Relaxed structures from a DFT study of Si on Zr's site in ZrO2 (P42/nmc)

They can include metastable forms and reference structures, such as a clean host or a free molecule. Learned potentials proposed many of the starting structures, and made any amorphous part.

A periodic cell (40 O, 1 Si and 19 Zr atoms, charge -1, net moment 1 μB), relaxed in HSE06:
60
Lattice="3.6008 7.2017 -5.2272 3.6008 7.2017 5.2272 7.2017 -3.6008 -5.2272" pbc="T T T"
O 9.894 2.791 -8.114
O 8.113 4.536 -7.57
Zr 6.338 4.5 -6.555
Zr 9.869 4.525 -6.518
O 6.33 2.745 -5.511
O 9.942 2.711 -5.5
O 6.23 6.275 -5.547
O 9.953 6.341 -5.486
O 13.467 9.929 -5.498
O 8.041 8.072 -5.05
O 4.342 4.431 -4.95
O 8.163 4.526 -4.962
O 8.15 0.931 -4.925
O 11.711 8.16 -4.925
Zr 8.17 -0.856 -3.912
Zr 4.523 2.664 -3.91
Zr 8.099 2.743 -3.904
Zr 4.487 6.24 -3.933
Zr 8.096 6.345 -3.875
Zr 11.694 6.392 -3.895
Zr 8.121 9.815 -3.934
Zr 11.708 9.982 -3.947
O 6.293 6.016 -3.01
O 6.358 10.192 -2.992
O 6.349 -0.975 -2.883
O 2.696 2.612 -2.936
O 9.879 2.641 -2.895
O 6.281 2.756 -2.892
O 9.911 6.212 -2.876
O 9.92 10 -2.892
O 8.243 8.1 -2.557
O 4.546 0.89 -2.368
O 8.047 0.914 -2.32
O 8.119 4.446 -2.305
O 4.415 4.492 -2.317
O 11.692 8.087 -2.338
O 8.151 11.841 -2.288
O 4.598 8.117 -2.131
Zr 2.709 0.868 -1.348
Zr 6.306 0.933 -1.284
Zr 2.655 4.51 -1.26
Zr 9.902 4.505 -1.296
Zr 6.255 4.588 -1.333
Zr 9.803 8.112 -1.335
Zr 6.294 11.662 -1.339
Si 5.761 8.114 -0.89
O 6.08 6.434 -0.368
O 6.068 9.796 -0.359
O 2.663 2.679 -0.326
O 6.293 2.701 -0.279
O 9.934 6.299 -0.28
O 4.524 4.467 0.296
O 8.007 4.587 0.268
O 8.28 8.122 0.289
O 0.913 0.892 0.41
O 4.51 8.11 0.364
Zr 8.197 6.367 1.306
Zr 4.507 6.217 1.355
O 6.363 6.366 2.268
O 4.487 8.022 2.966

A periodic cell (40 O, 1 Si and 19 Zr atoms, charge +4), relaxed in DD-RSH-CAM:
60
Lattice="3.6008 7.2017 -5.2272 3.6008 7.2017 5.2272 7.2017 -3.6008 -5.2272" pbc="T T T"
O 9.887 2.815 -8.148
O 8.04 4.539 -7.62
Zr 9.887 4.459 -6.661
Zr 6.272 4.495 -6.535
O 6.117 6.311 -5.604
O 10.214 2.796 -5.524
O 13.457 10.051 -5.545
O 6.129 2.697 -5.423
O 10.037 6.16 -5.348
O 8.086 4.462 -5.05
O 8.179 0.997 -5.024
O 11.978 7.983 -5.001
O 8.143 8.022 -4.935
Zr 4.398 6.374 -4.053
Zr 8.168 6.218 -3.954
Zr 11.691 9.865 -3.987
Zr 8.19 -0.737 -3.883
Zr 8.111 2.736 -3.889
Zr 8.012 9.839 -3.902
Zr 4.58 2.92 -3.753
Zr 11.645 6.444 -3.68
O 6.294 6.242 -3.06
O 9.939 2.604 -2.961
O 9.82 9.79 -2.863
O 6.31 10.205 -2.863
O 6.386 -1.024 -2.781
O 2.728 2.788 -2.823
O 6.359 2.866 -2.847
O 9.832 6.502 -2.759
O 8.014 0.982 -2.391
O 4.52 4.535 -2.356
O 8.197 4.542 -2.378
O 11.719 8.171 -2.358
O 8.189 11.826 -2.422
O 4.617 0.891 -2.349
O 4.771 7.956 -2.214
O 7.765 8.013 -2.214
Si 6.271 7.39 -1.794
Zr 6.31 11.925 -1.478
Zr 2.708 0.909 -1.402
Zr 9.879 8.222 -1.376
Zr 6.383 4.342 -1.292
Zr 2.765 4.497 -1.28
Zr 6.337 0.743 -1.222
Zr 9.875 4.729 -1.17
O 6.242 6.287 -0.564
O 6.475 2.553 -0.254
O 6.289 8.649 -0.254
O 2.724 2.677 -0.235
O 9.633 6.57 -0.141
O 4.619 4.383 0.233
O 7.814 11.664 0.191
O 8.018 4.536 0.276
O 0.73 1.058 0.361
O 5.162 8.323 0.495
O 7.456 8.357 0.457
Zr 4.564 6.158 1.241
Zr 8.14 6.259 1.411
O 6.313 6.435 2.258
O 4.416 8.274 2.943

A periodic cell (40 O, 1 Si and 19 Zr atoms, charge +3, net moment 1 μB), relaxed in DD-RSH-CAM:
60
Lattice="3.6008 7.2017 -5.2272 3.6008 7.2017 5.2272 7.2017 -3.6008 -5.2272" pbc="T T T"
O 9.861 2.774 -8.146
O 8.033 4.469 -7.639
Zr 9.846 4.462 -6.653
Zr 6.302 4.442 -6.558
O 6.22 6.222 -5.587
O 10.26 2.807 -5.538
O 13.485 10.019 -5.517
O 6.307 2.768 -5.422
O 10.036 6.191 -5.365
O 8.191 4.45 -5.062
O 11.905 8.045 -4.952
O 8.27 0.985 -4.932
O 8.137 8.031 -4.867
Zr 8.17 -0.822 -3.957
Zr 8.122 6.193 -3.995
Zr 4.387 6.26 -4.025
Zr 8.069 2.711 -3.874
Zr 8.007 9.85 -3.911
Zr 11.631 9.933 -3.944
Zr 4.573 2.736 -3.79
Zr 11.579 6.545 -3.61
O 6.292 6.26 -3.014
O 9.921 2.628 -2.923
O 2.712 2.741 -2.894
O 6.291 10.219 -2.902
O 6.375 -1.022 -2.803
O 6.317 2.835 -2.821
O 9.736 6.526 -2.753
O 9.778 9.773 -2.827
O 4.499 4.549 -2.375
O 8.155 4.519 -2.393
O 8.191 11.861 -2.414
O 8.004 0.991 -2.337
O 4.696 7.937 -2.294
O 11.681 8.149 -2.27
O 4.567 0.899 -2.233
O 7.697 8.096 -2.175
Si 6.207 7.463 -1.774
Zr 6.294 11.895 -1.472
Zr 2.646 0.877 -1.355
Zr 6.329 4.392 -1.302
Zr 2.735 4.519 -1.295
Zr 6.325 0.79 -1.195
Zr 9.881 4.617 -1.247
Zr 9.649 8.17 -1.243
O 6.193 6.371 -0.541
O 5.968 8.849 -0.447
O 2.741 2.683 -0.284
O 6.433 2.608 -0.23
O 9.94 6.366 -0.192
O 4.626 4.407 0.241
O 7.786 11.559 0.19
O 0.937 0.926 0.281
O 8.01 4.583 0.256
O 8.298 8.166 0.411
O 5.065 8.461 0.381
Zr 4.549 6.162 1.263
Zr 8.197 6.375 1.347
O 6.332 6.504 2.192
O 4.399 8.246 2.851

A periodic cell (40 O, 1 Si and 19 Zr atoms, charge +2), relaxed in DD-RSH-CAM:
60
Lattice="3.6008 7.2017 -5.2272 3.6008 7.2017 5.2272 7.2017 -3.6008 -5.2272" pbc="T T T"
O 9.879 2.754 -8.146
O 8.102 4.479 -7.602
Zr 6.347 4.483 -6.585
Zr 9.952 4.502 -6.582
O 10.134 2.74 -5.531
O 6.31 2.812 -5.453
O 6.226 6.221 -5.537
O 13.508 10.024 -5.518
O 9.931 6.301 -5.424
O 8.128 0.986 -4.986
O 8.209 4.487 -5.01
O 11.915 8.042 -4.977
O 8.023 8.088 -4.834
Zr 8.163 -0.809 -3.989
Zr 8.101 6.237 -3.963
Zr 4.439 6.266 -3.976
Zr 8.076 2.73 -3.897
Zr 8.019 9.904 -3.889
Zr 11.661 9.905 -3.937
Zr 4.557 2.716 -3.821
Zr 11.609 6.451 -3.739
O 9.938 2.645 -2.924
O 2.699 2.708 -2.941
O 6.314 6.284 -2.925
O 6.279 10.245 -2.93
O 6.412 -1.014 -2.831
O 6.309 2.843 -2.839
O 9.779 6.523 -2.806
O 9.81 9.799 -2.838
O 8.019 1.033 -2.363
O 4.498 4.544 -2.366
O 8.156 4.518 -2.371
O 8.195 11.851 -2.398
O 4.684 7.885 -2.302
O 11.693 8.132 -2.34
O 4.554 0.915 -2.217
O 7.715 8.142 -2.085
Si 6.205 7.57 -1.633
Zr 6.306 11.899 -1.459
Zr 2.701 4.546 -1.356
Zr 2.659 0.903 -1.305
Zr 6.331 4.42 -1.297
Zr 9.892 4.586 -1.28
Zr 6.333 0.857 -1.248
Zr 9.736 8.168 -1.224
O 6.224 6.37 -0.478
O 5.859 8.799 -0.362
O 2.714 2.748 -0.309
O 6.425 2.614 -0.232
O 9.947 6.313 -0.23
O 7.76 11.554 0.209
O 0.991 0.929 0.31
O 4.662 4.444 0.263
O 8.013 4.561 0.277
O 4.678 8.28 0.269
O 8.433 8.136 0.463
Zr 4.582 6.219 1.255
Zr 8.217 6.331 1.35
O 6.361 6.443 2.241
O 4.433 8.215 2.894

A periodic cell (40 O, 1 Si and 19 Zr atoms, charge +1, net moment 1 μB), relaxed in DD-RSH-CAM:
60
Lattice="3.6008 7.2017 -5.2272 3.6008 7.2017 5.2272 7.2017 -3.6008 -5.2272" pbc="T T T"
O 9.951 2.848 -8.129
O 8.079 4.431 -7.606
Zr 6.345 4.479 -6.571
Zr 9.929 4.486 -6.56
O 6.29 6.244 -5.574
O 9.949 2.646 -5.508
O 6.324 2.783 -5.492
O 9.918 6.336 -5.494
O 13.44 9.942 -5.497
O 8.018 0.913 -4.982
O 4.276 4.42 -4.981
O 8.235 4.487 -5
O 11.859 8.078 -4.965
O 8.035 8.099 -4.867
Zr 4.498 6.214 -3.959
Zr 11.687 9.947 -3.95
Zr 8.134 -0.877 -3.948
Zr 4.528 2.687 -3.887
Zr 8.103 2.696 -3.921
Zr 8.079 6.252 -3.947
Zr 8.093 9.917 -3.941
Zr 11.654 6.441 -3.83
O 2.682 2.63 -2.957
O 6.292 5.937 -3.045
O 6.318 10.273 -3.034
O 6.362 -1.103 -2.881
O 9.908 2.571 -2.887
O 6.308 2.83 -2.868
O 9.825 6.537 -2.87
O 9.84 9.759 -2.876
O 8.196 4.489 -2.363
O 11.735 8.138 -2.373
O 4.543 0.89 -2.272
O 8.012 0.915 -2.343
O 4.428 4.475 -2.338
O 8.179 11.769 -2.347
O 4.83 8.118 -2.147
O 7.718 8.111 -2.149
Zr 6.313 4.553 -1.385
Zr 6.278 11.648 -1.369
Zr 2.682 0.895 -1.312
Zr 6.307 0.916 -1.255
Zr 2.671 4.514 -1.331
Zr 9.899 4.475 -1.269
Si 6.276 8.107 -1.311
Zr 9.817 8.113 -1.247
O 6.227 6.683 -0.437
O 6.237 9.523 -0.427
O 2.715 2.732 -0.336
O 6.386 2.661 -0.259
O 9.949 6.243 -0.275
O 7.942 4.59 0.25
O 4.715 4.511 0.254
O 1 0.872 0.365
O 4.233 8.114 0.424
O 8.459 8.106 0.42
Zr 8.188 6.327 1.324
Zr 4.524 6.182 1.363
O 6.342 6.379 2.256
O 4.445 8.124 2.935

A periodic cell (40 O, 1 Si and 19 Zr atoms), relaxed in DD-RSH-CAM:
60
Lattice="3.6008 7.2017 -5.2272 3.6008 7.2017 5.2272 7.2017 -3.6008 -5.2272" pbc="T T T"
O 9.964 2.838 -8.118
O 8.091 4.438 -7.583
Zr 6.351 4.479 -6.583
Zr 9.987 4.496 -6.482
O 6.295 6.253 -5.582
O 9.893 2.625 -5.51
O 6.317 2.773 -5.51
O 9.861 6.369 -5.511
O 13.441 9.914 -5.49
O 7.995 0.902 -4.967
O 4.289 4.425 -4.969
O 8.213 4.496 -4.967
O 11.842 8.041 -4.955
O 8.01 8.133 -4.854
Zr 4.501 6.216 -3.952
Zr 8.107 9.986 -3.952
Zr 8.13 -0.885 -3.943
Zr 4.521 2.674 -3.903
Zr 8.104 2.698 -3.923
Zr 8.079 6.283 -3.944
Zr 11.619 6.303 -3.894
Zr 11.704 9.9 -3.923
O 6.29 5.923 -3.055
O 6.318 10.276 -3.054
O 2.67 2.606 -2.989
O 6.379 -1.112 -2.875
O 9.901 2.59 -2.878
O 6.307 2.809 -2.878
O 9.83 6.514 -2.875
O 9.845 9.764 -2.89
O 11.719 8.166 -2.356
O 4.549 0.889 -2.263
O 8.03 0.914 -2.334
O 4.433 4.457 -2.334
O 8.179 4.488 -2.336
O 8.175 11.745 -2.334
O 4.862 8.111 -2.155
O 7.747 8.086 -2.152
Zr 2.655 4.518 -1.355
Zr 6.306 4.584 -1.362
Zr 6.301 11.618 -1.363
Zr 2.703 0.898 -1.308
Zr 6.323 0.944 -1.26
Zr 9.886 4.452 -1.261
Si 6.303 8.099 -1.309
Zr 9.82 8.104 -1.255
O 6.289 6.657 -0.464
O 6.315 9.541 -0.464
O 2.713 2.745 -0.355
O 6.369 2.685 -0.263
O 9.948 6.229 -0.283
O 4.716 4.573 0.258
O 7.967 4.56 0.272
O 0.994 0.867 0.372
O 4.127 8.114 0.437
O 8.479 8.086 0.438
Zr 4.486 6.324 1.323
Zr 8.189 6.296 1.336
O 6.335 6.395 2.237
O 4.458 8.11 2.964

A periodic cell (40 O, 1 Si and 19 Zr atoms, charge -1, net moment 1 μB), relaxed in DD-RSH-CAM:
60
Lattice="3.6008 7.2017 -5.2272 3.6008 7.2017 5.2272 7.2017 -3.6008 -5.2272" pbc="T T T"
O 9.891 2.785 -8.13
O 8.131 4.557 -7.567
Zr 6.343 4.498 -6.575
Zr 9.861 4.528 -6.505
O 6.224 6.262 -5.564
O 6.337 2.746 -5.534
O 9.928 2.711 -5.517
O 9.935 6.347 -5.495
O 13.463 9.929 -5.517
O 8.167 4.526 -4.958
O 8.026 8.071 -5.039
O 8.139 0.931 -4.914
O 4.325 4.417 -4.94
O 11.677 8.181 -4.906
Zr 11.715 10.005 -3.961
Zr 8.188 -0.863 -3.912
Zr 4.53 2.661 -3.895
Zr 8.107 2.746 -3.908
Zr 4.489 6.228 -3.939
Zr 8.105 6.344 -3.868
Zr 11.703 6.409 -3.903
Zr 8.133 9.809 -3.933
O 6.293 6.022 -3.02
O 6.37 10.185 -2.998
O 6.364 -0.959 -2.887
O 2.697 2.605 -2.946
O 9.879 2.657 -2.914
O 6.287 2.753 -2.908
O 9.923 6.155 -2.898
O 9.935 10.042 -2.92
O 8.3 8.095 -2.556
O 4.551 0.89 -2.352
O 8.06 0.921 -2.306
O 8.107 4.441 -2.299
O 4.415 4.487 -2.312
O 11.687 8.062 -2.322
O 8.148 11.861 -2.278
O 4.592 8.127 -2.106
Zr 2.718 0.862 -1.338
Zr 6.317 0.936 -1.284
Zr 2.657 4.507 -1.254
Zr 9.906 4.503 -1.322
Zr 6.247 4.595 -1.34
Zr 9.831 8.104 -1.302
Zr 6.3 11.669 -1.345
Si 5.728 8.121 -0.87
O 6.019 6.426 -0.38
O 6.014 9.817 -0.37
O 2.644 2.677 -0.333
O 6.269 2.711 -0.298
O 9.943 6.29 -0.29
O 4.493 4.461 0.308
O 7.998 4.6 0.269
O 8.295 8.119 0.309
O 0.92 0.884 0.44
O 4.501 8.114 0.376
Zr 8.221 6.364 1.324
Zr 4.524 6.215 1.355
O 6.375 6.354 2.257
O 4.505 7.991 2.99

A periodic cell (40 O, 1 Si and 19 Zr atoms, charge -2), relaxed in DD-RSH-CAM:
60
Lattice="3.6008 7.2017 -5.2272 3.6008 7.2017 5.2272 7.2017 -3.6008 -5.2272" pbc="T T T"
O 9.97 2.759 -8.103
O 8.158 4.579 -7.541
Zr 6.372 4.483 -6.533
Zr 9.862 4.564 -6.472
O 6.415 2.711 -5.563
O 9.769 2.766 -5.542
O 6.181 6.254 -5.508
O 9.875 6.364 -5.485
O 13.566 9.784 -5.519
O 4.446 4.324 -5.016
O 7.945 8.086 -4.993
O 8.129 0.923 -4.897
O 8.101 4.574 -4.917
O 11.458 8.219 -4.863
Zr 4.506 6.111 -4.013
Zr 8.112 -0.919 -3.912
Zr 4.52 2.6 -3.861
Zr 8.145 2.739 -3.931
Zr 11.646 6.401 -3.933
Zr 8.178 9.853 -3.943
Zr 11.784 9.94 -3.868
Zr 8.091 6.389 -3.841
O 2.643 2.638 -3.028
O 6.276 6.064 -2.967
O 6.377 10.151 -3.044
O 9.969 10.163 -2.968
O 6.264 -0.741 -2.92
O 9.927 2.65 -2.933
O 6.301 2.72 -2.944
O 9.907 6.072 -2.9
O 8.437 8.132 -2.581
O 4.414 4.439 -2.359
O 8.087 0.988 -2.294
O 4.486 1.054 -2.283
O 11.673 8.101 -2.333
O 8.209 11.841 -2.344
O 8.103 4.378 -2.25
O 4.462 8.5 -2.159
Zr 6.366 11.7 -1.474
Zr 6.244 4.527 -1.397
Zr 2.69 0.855 -1.302
Zr 6.315 0.943 -1.327
Zr 9.919 4.442 -1.288
Zr 2.654 4.516 -1.218
Zr 9.887 8.071 -1.237
Si 5.778 8.398 -1.061
O 2.494 2.664 -0.394
O 5.887 9.998 -0.415
O 6.13 2.767 -0.332
O 10.037 6.265 -0.322
O 6.297 5.926 0.003
O 4.218 4.492 0.296
O 8.375 4.459 0.335
O 4.515 8.073 0.302
O 8.332 8.076 0.344
O 0.868 0.817 0.446
Zr 8.106 6.268 1.268
Zr 4.639 6.235 1.36
O 6.419 6.401 2.412
O 4.51 7.948 2.965

A periodic cell (40 O, 1 Si and 19 Zr atoms, charge +1, net moment 1 μB), relaxed in DD-RSH-CAM:
60
Lattice="3.6008 7.2017 -5.2272 3.6008 7.2017 5.2272 7.2017 -3.6008 -5.2272" pbc="T T T"
O 10.033 2.871 -8.1
O 8.076 4.417 -7.582
Zr 6.336 4.443 -6.591
Zr 9.886 4.503 -6.414
O 6.241 6.206 -5.584
O 9.84 2.609 -5.493
O 6.335 2.766 -5.468
O 9.843 6.382 -5.47
O 13.47 9.915 -5.489
O 7.987 0.892 -4.993
O 8.21 4.512 -4.967
O 11.835 8.038 -4.986
O 7.979 8.125 -4.854
O 4.618 8.048 -4.771
Zr 4.474 6.11 -4.054
Zr 8.127 9.992 -3.991
Zr 8.142 -0.884 -3.949
Zr 8.123 2.68 -3.948
Zr 8.076 6.301 -3.901
Zr 11.624 6.287 -3.905
Zr 11.726 9.892 -3.913
Zr 4.594 2.642 -3.83
O 2.686 2.556 -3.058
O 6.352 10.315 -3.11
O 6.239 6.03 -3.02
O 9.892 2.591 -2.86
O 9.858 6.517 -2.851
O 9.843 9.773 -2.865
O 6.39 -1.133 -2.842
O 6.356 2.823 -2.835
O 8.021 0.904 -2.377
O 4.442 4.421 -2.388
O 11.762 8.187 -2.383
O 8.194 11.786 -2.376
O 4.592 0.906 -2.265
O 8.179 4.556 -2.342
O 7.807 8.052 -2.159
O 4.959 8.282 -2.059
Zr 2.687 4.521 -1.36
Zr 6.311 4.567 -1.367
Zr 6.295 11.67 -1.435
Zr 2.717 0.872 -1.31
Zr 9.878 4.476 -1.254
Si 6.428 8.003 -1.291
Zr 6.356 0.937 -1.239
Zr 9.881 8.098 -1.249
O 6.144 9.47 -0.568
O 6.297 6.607 -0.455
O 2.703 2.741 -0.401
O 6.366 2.681 -0.232
O 9.956 6.231 -0.245
O 4.691 4.584 0.213
O 7.834 11.514 0.196
O 7.997 4.551 0.274
O 8.394 8.089 0.391
O 4.078 8.085 0.475
Zr 4.509 6.318 1.345
Zr 8.224 6.291 1.346
O 6.363 6.422 2.235
O 4.458 8.1 3.005

A periodic cell (40 O and 20 Zr atoms), relaxed in DD-RSH-CAM:
60
Lattice="3.6008 7.2017 -5.2272 3.6008 7.2017 5.2272 7.2017 -3.6008 -5.2272" pbc="T T T"
O 9.911 2.71 -8.142
O 8.101 4.496 -7.55
Zr 6.308 4.496 -6.525
Zr 9.913 4.505 -6.544
O 6.305 2.69 -5.525
O 9.871 2.71 -5.529
O 6.272 6.307 -5.53
O 9.893 6.298 -5.524
O 13.498 9.896 -5.525
O 8.106 0.888 -4.934
O 4.497 4.489 -4.929
O 8.061 4.509 -4.933
O 8.093 8.098 -4.928
O 11.678 8.106 -4.937
Zr 8.112 -0.905 -3.911
Zr 4.498 2.694 -3.903
Zr 8.1 2.697 -3.938
Zr 4.502 6.293 -3.94
Zr 8.098 6.3 -3.913
Zr 11.7 6.301 -3.931
Zr 8.102 9.911 -3.939
Zr 11.705 9.898 -3.91
O 6.299 -0.893 -2.908
O 2.69 2.698 -2.905
O 6.306 2.702 -2.911
O 9.892 2.709 -2.911
O 6.287 6.303 -2.914
O 9.907 6.319 -2.911
O 6.31 9.929 -2.907
O 9.893 9.899 -2.909
O 4.501 0.921 -2.316
O 8.098 0.898 -2.319
O 4.497 4.485 -2.319
O 8.103 4.523 -2.321
O 4.508 8.134 -2.317
O 8.094 8.089 -2.312
O 11.707 8.121 -2.32
O 8.107 11.724 -2.318
Zr 2.701 0.901 -1.313
Zr 6.302 0.902 -1.304
Zr 2.701 4.504 -1.298
Zr 6.303 4.502 -1.318
Zr 9.901 4.495 -1.304
Zr 6.31 8.096 -1.298
Zr 9.903 8.096 -1.316
Zr 6.303 11.694 -1.316
O 2.701 2.694 -0.292
O 6.271 2.707 -0.294
O 6.289 6.298 -0.302
O 9.864 6.303 -0.298
O 6.274 9.904 -0.294
O 0.872 0.906 0.295
O 4.476 4.516 0.292
O 8.082 4.491 0.29
O 4.48 8.099 0.295
O 8.071 8.107 0.298
Zr 4.501 6.31 1.325
Zr 8.112 6.297 1.298
O 6.309 6.311 2.311
O 4.497 8.095 2.909
